Relaxed structures: Sc6Ir5Pt

One point defect at a time was put into Sc6Ir5Pt: Sc-on-Ir antisite (site 1 of 3); Sc-on-Ir antisite (site 3 of 3). The perfect cell has 36 atoms. Its lattice was held, and the atoms relaxed.

Sc6Ir5Pt (Cmmm), relaxed in r2SCAN+D3(BJ)+SOC:
{"group": "Cmmm", "cell": {"a": 4.418, "b": 13.259, "c": 6.747}, "sites": [["Ir", "2b", 0, 0.5, 0], ["Ir", "4i", 0, 0.1666, 0], ["Ir", "4j", 0, 0.1664, 0.5], ["Pt", "2c", 0, 0.5, 0.5], ["Sc", "4k", 0, 0, 0.2455], ["Sc", "8n", 0, 0.3323, 0.248]]}

A neutral Sc-on-Ir antisite (site 1 of 3) in Sc6Ir5Pt (Cmmm), 36-atom cell, relaxed in r2SCAN:
{"group": "C2/m", "cell": {"a": 13.347, "b": 13.354, "c": 8.094, "beta": 123.34}, "sites": [["Ir", "4g", 0, 0.1654, 0], ["Ir", "4h", 0, 0.3307, 0.5], ["Ir", "4i", 0.1666, 0, 0.0036], ["Ir", "8j", 0.1625, 0.3376, 0.9985], ["Ir", "8j", 0.1655, 0.1658, 0.5008], ["Pt", "2c", 0, 0, 0.5], ["Pt", "4i", 0.1614, 0.5, 0.4776], ["Sc", "2b", 0, 0.5, 0], ["Sc", "4i", 0.082, 0, 0.2457], ["Sc", "4i", 0.0883, 0.5, 0.7412], ["Sc", "4i", 0.2421, 0, 0.7489], ["Sc", "8j", 0.0851, 0.1679, 0.755], ["Sc", "8j", 0.0862, 0.3254, 0.2586], ["Sc", "8j", 0.2492, 0.168, 0.247]]}

A neutral Sc-on-Ir antisite (site 1 of 3) in Sc6Ir5Pt (Cmmm), 36-atom cell, relaxed in PBEsol:
{"group": "C2/m", "cell": {"a": 13.245, "b": 13.255, "c": 8.04, "beta": 123.31}, "sites": [["Ir", "4g", 0, 0.1656, 0], ["Ir", "4h", 0, 0.3309, 0.5], ["Ir", "4i", 0.1666, 0, 0.0033], ["Ir", "8j", 0.1628, 0.3373, 0.9986], ["Ir", "8j", 0.1653, 0.1658, 0.5003], ["Pt", "2c", 0, 0, 0.5], ["Pt", "4i", 0.1626, 0.5, 0.4809], ["Sc", "2b", 0, 0.5, 0], ["Sc", "4i", 0.082, 0, 0.2457], ["Sc", "4i", 0.0877, 0.5, 0.7415], ["Sc", "4i", 0.2427, 0, 0.7489], ["Sc", "8j", 0.0851, 0.1679, 0.7547], ["Sc", "8j", 0.0862, 0.3259, 0.2584], ["Sc", "8j", 0.2493, 0.1681, 0.2473]]}

A neutral Sc-on-Ir antisite (site 1 of 3) in Sc6Ir5Pt (Cmmm), 36-atom cell, relaxed in r2SCAN+D3(BJ)+SOC:
{"group": "C2/m", "cell": {"a": 13.254, "b": 13.259, "c": 8.065, "beta": 123.22}, "sites": [["Ir", "4g", 0, 0.1655, 0], ["Ir", "4h", 0, 0.3308, 0.5], ["Ir", "4i", 0.1668, 0, 0.0038], ["Ir", "8j", 0.1626, 0.3374, 0.9984], ["Ir", "8j", 0.1656, 0.1658, 0.501], ["Pt", "2c", 0, 0, 0.5], ["Pt", "4i", 0.1619, 0.5, 0.4793], ["Sc", "2b", 0, 0.5, 0], ["Sc", "4i", 0.0819, 0, 0.2457], ["Sc", "4i", 0.0881, 0.5, 0.7415], ["Sc", "4i", 0.2425, 0, 0.7494], ["Sc", "8j", 0.0852, 0.1677, 0.7554], ["Sc", "8j", 0.086, 0.3257, 0.2579], ["Sc", "8j", 0.2492, 0.1679, 0.2471]]}

A neutral Sc-on-Ir antisite (site 3 of 3) in Sc6Ir5Pt (Cmmm), 36-atom cell, relaxed in r2SCAN:
36
Lattice="-4.4489 0 6.7618 6.6734 -6.677 0 6.6734 6.677 0" pbc="T T T"
Ir 4.449 -2.191 0
Ir 8.918 -2.231 0.003
Ir 2.24 0.007 0
Ir 6.658 0.007 0
Ir 11.122 -0.037 0
Ir 4.449 2.225 0
Ir 8.876 2.222 0.074
Sc 4.534 -4.439 1.598
Sc 2.222 -2.148 1.593
Sc 8.899 -0.083 1.593
Sc 6.59 2.24 1.618
Sc 6.671 -2.229 1.704
Sc -0.008 -0.014 1.688
Sc 4.454 -0.009 1.685
Sc 2.227 2.238 1.698
Sc 4.452 4.445 1.706
Pt 4.39 -6.615 3.379
Sc 2.224 -4.401 3.381
Ir 4.382 -2.3 3.372
Pt 2.224 0.002 3.381
Pt 6.732 0.062 3.383
Ir 0.01 2.218 3.361
Ir 4.439 2.218 3.4
Ir 2.224 4.446 3.381
Ir 6.74 4.377 3.39
Sc 4.532 -4.437 5.144
Sc 6.671 -2.232 5.056
Sc -0.005 -0.009 5.076
Sc 4.457 -0.014 5.074
Sc 2.222 2.238 5.064
Sc 4.451 4.448 5.058
Sc 2.227 -2.148 5.168
Sc 8.897 -0.083 5.169
Sc 6.589 2.238 5.163
Ir 2.246 -4.455 6.687
Ir 2.205 4.446 6.759

A neutral Sc-on-Ir antisite (site 3 of 3) in Sc6Ir5Pt (Cmmm), 36-atom cell, relaxed in PBEsol:
36
Lattice="-4.4151 0 6.7187 6.6226 -6.6276 0 6.6226 6.6276 0" pbc="T T T"
Ir 4.415 -2.177 0
Ir 8.849 -2.214 0.006
Ir 2.222 0.007 0.004
Ir 11.038 -0.035 0
Ir 4.415 2.208 0
Ir 8.81 2.206 0.056
Sc 4.491 -4.406 1.593
Sc 2.205 -2.142 1.588
Sc 8.831 -0.073 1.585
Sc 6.548 2.223 1.609
Sc 6.62 -2.213 1.692
Sc -0.008 -0.014 1.676
Sc 4.421 -0.008 1.674
Sc 2.21 2.222 1.689
Sc 4.419 4.411 1.694
Ir 0.007 2.201 3.343
Pt 4.363 -6.574 3.359
Sc 2.208 -4.371 3.359
Ir 4.357 -2.274 3.353
Pt 2.208 0 3.359
Pt 6.674 0.054 3.36
Ir 4.408 2.201 3.376
Ir 2.208 4.417 3.359
Ir 6.681 4.354 3.366
Sc 6.619 -2.217 5.025
Sc -0.005 -0.008 5.045
Sc 4.423 -0.014 5.043
Sc 2.205 2.222 5.029
Sc 4.418 4.415 5.027
Sc 4.489 -4.405 5.11
Sc 2.21 -2.142 5.131
Sc 8.829 -0.073 5.134
Sc 6.547 2.222 5.126
Ir 2.227 -4.422 6.663
Ir 2.193 0.007 6.715
Ir 2.189 4.413 6.713

A neutral Sc-on-Ir antisite (site 3 of 3) in Sc6Ir5Pt (Cmmm), 36-atom cell, relaxed in r2SCAN+D3(BJ)+SOC:
36
Lattice="-4.418 0 6.747 6.6269 -6.6295 0 6.6269 6.6295 0" pbc="T T T"
Ir 4.418 -2.178 0
Ir 8.855 -2.216 0.003
Ir 6.613 0.008 0.001
Ir 11.045 -0.035 0
Ir 4.418 2.209 0
Ir 8.815 2.206 0.071
Sc 4.499 -4.409 1.596
Sc 2.206 -2.134 1.592
Sc 8.837 -0.08 1.593
Sc 6.547 2.223 1.617
Sc 6.624 -2.212 1.697
Sc -0.008 -0.014 1.682
Sc 4.423 -0.008 1.682
Sc 2.211 2.221 1.692
Sc 4.421 4.414 1.702
Pt 4.364 -6.573 3.372
Sc 2.209 -4.367 3.373
Ir 0.063 -2.279 3.383
Ir 4.355 -2.279 3.364
Pt 2.209 0.001 3.373
Pt 6.681 0.057 3.375
Ir 0.008 2.202 3.355
Ir 4.41 2.202 3.392
Ir 2.209 4.417 3.373
Sc 6.624 -2.215 5.045
Sc 4.421 4.418 5.05
Sc 4.498 -4.406 5.13
Sc -0.005 -0.008 5.065
Sc 4.426 -0.014 5.065
Sc 2.207 2.221 5.055
Sc 2.212 -2.134 5.155
Sc 8.835 -0.08 5.154
Sc 6.546 2.22 5.151
Ir 2.23 -4.424 6.676
Ir -2.195 0.008 6.746
Ir 2.19 4.413 6.744
